Relaxed structures: Mg3Tm

Films of Mg3Tm with (111) faces were cut to different thicknesses. Each has the bulk's composition, and bare surfaces. The in-plane lattice was held at the bulk's, and all atoms relaxed.

The (111) surface of Mg3Tm (Pm-3m), 5.4 Å film, spin-polarized, relaxed in PBEsol:
8
Lattice="6.603 0 0 -3.3015 5.7184 0 0 0 15.6956" pbc="T T F"
Mg 0 1.851 6.478
Mg -1.699 4.793 6.478
Mg 1.699 4.793 6.478
Tm 3.302 1.906 6.664
Tm 0 3.812 9.032
Mg 1.603 0.925 9.218
Mg 5 0.925 9.218
Mg 3.302 3.868 9.218
